Relaxed structures: GeSiP2

In a sheet of GeSiP2, a fraction x of the Ge atoms was replaced by Sn. Every composition used one cell of 24 atoms with 6 of these sites, and the atoms and the in-plane lattice relaxed.

A sheet of GeSiP2, relaxed in PBEsol:
24
Lattice="1.7772 10.3575 0 -7.1103 0.0002 0 0 0 17.818" pbc="T T F"
P -5.333 2.399 6.48
P -1.778 2.399 6.48
P -3.556 5.557 7.029
P -0.001 5.557 7.029
P -5.333 9.598 7.179
P -1.778 9.598 7.179
Si -3.556 3.364 7.53
Si 0 3.363 7.53
Si -5.333 0.543 7.763
Si -1.778 0.543 7.763
Ge -5.333 6.015 8.486
Ge -1.778 6.015 8.486
Si -5.333 8.329 9.085
Si -1.777 8.329 9.085
Ge -3.555 3.436 9.932
Ge 0 3.436 9.932
Ge -5.332 0.586 10.156
Ge -1.777 0.586 10.156
P -5.333 4.829 10.533
P -1.778 4.829 10.533
P -3.555 8.623 10.488
P 0.001 8.623 10.488
P -3.555 1.548 11.316
P 0 1.548 11.316

A sheet of SnGe2Si3P6, relaxed in PBEsol:
24
Lattice="1.7983 10.5631 0 -7.1977 0.0007 0 0 0 17.9053" pbc="T T F"
P -5.405 2.421 6.526
P -1.794 2.443 6.546
P 0.103 5.552 6.948
P -3.705 5.57 6.974
P -5.417 9.804 7.214
P -1.782 9.85 7.238
Si -3.616 3.398 7.579
Si 0.016 3.398 7.578
Si -5.412 0.548 7.768
Si -1.784 0.581 7.825
Ge -5.418 6.109 8.483
Sn -1.784 6.146 8.472
Si -5.411 8.471 9.095
Si -1.785 8.593 9.146
Ge -3.59 3.505 9.993
Ge -0.011 3.515 9.996
Ge -1.778 0.649 10.232
Sn -5.421 0.605 10.321
P -5.399 4.914 10.542
P -3.614 8.655 10.524
P 0.022 8.87 10.529
P -1.802 4.866 10.654
P -3.482 1.667 11.456
P -0.12 1.703 11.483

A sheet of Sn2GeSi3P6, relaxed in PBEsol:
24
Lattice="1.8163 10.7985 0 -7.2669 0.0001 0 0 0 17.9768" pbc="T T F"
P -5.45 2.47 6.585
P -1.817 2.47 6.585
P -3.634 5.564 6.883
P -0.001 5.564 6.883
P -5.451 10.086 7.253
P -1.817 10.086 7.253
Si -3.634 3.437 7.616
Si -0.001 3.437 7.616
Si -5.45 0.585 7.813
Si -1.817 0.585 7.813
Sn -5.451 6.259 8.461
Sn -1.817 6.259 8.461
Si -5.45 8.761 9.133
Si -1.816 8.761 9.133
Ge -3.634 3.596 10.044
Ge 0 3.596 10.044
Sn -5.45 0.669 10.379
Sn -1.816 0.669 10.379
P -3.633 8.931 10.544
P 0.001 8.931 10.544
P -5.451 4.963 10.653
P -1.817 4.963 10.653
P -3.634 1.838 11.612
P 0 1.838 11.612

A sheet of Sn5GeSi6P12, relaxed in PBEsol:
24
Lattice="1.813 10.8309 0 -7.3126 0.0101 0 0 0 18.0125" pbc="T T F"
P -5.473 2.474 6.583
P -1.848 2.469 6.585
P -3.67 5.588 6.866
P -0.006 5.572 6.888
P -5.5 10.153 7.262
P -1.845 10.157 7.272
Si -0.002 3.433 7.568
Si -3.66 3.463 7.613
Si -5.489 0.609 7.839
Si -1.821 0.602 7.842
Sn -1.846 6.278 8.442
Sn -5.485 6.29 8.452
Si -5.498 8.799 9.126
Si -1.84 8.784 9.111
Ge -3.664 3.649 10.049
Sn -0.006 3.594 10.175
Sn -5.483 0.649 10.421
Sn -1.833 0.64 10.424
P -3.655 8.942 10.523
P -0.024 8.931 10.524
P -5.376 5.105 10.709
P -1.949 5.099 10.702
P -3.658 1.87 11.6
P -0.001 1.632 11.793

A sheet of SnSiP2, relaxed in PBEsol:
24
Lattice="1.8391 10.8626 0 -7.3566 0 0 0 0 18.0482" pbc="T T F"
P -5.518 2.468 6.575
P -1.839 2.468 6.575
P -3.679 5.594 6.879
P 0 5.594 6.879
P -5.518 10.205 7.284
P -1.84 10.205 7.284
Si -3.679 3.452 7.57
Si 0 3.452 7.57
Si -5.518 0.619 7.862
Si -1.839 0.619 7.862
Sn -5.518 6.301 8.443
Sn -1.839 6.301 8.443
Si -5.517 8.808 9.102
Si -1.839 8.808 9.102
Sn -3.679 3.631 10.18
Sn 0 3.631 10.18
Sn -5.517 0.606 10.452
Sn -1.839 0.606 10.452
P -3.677 8.93 10.507
P 0.001 8.93 10.507
P -5.518 5.231 10.759
P -1.839 5.231 10.759
P -3.678 1.654 11.781
P 0 1.654 11.781
